Relaxed structures: MnNi3

In MnNi3, every Mn atom was replaced by Fe or Pt. Each began in the structure of MnNi3, and the atoms and the lattice relaxed within its symmetry.

PtNi3 (Pm-3m), held on the lattice of MnNi3, spin-polarized, relaxed in PBEsol:
{"group": "Pm-3m", "cell": {"a": 3.504}, "sites": [["Ni", "3c", 0, 0.5, 0.5], ["Pt", "1a", 0, 0, 0]]}
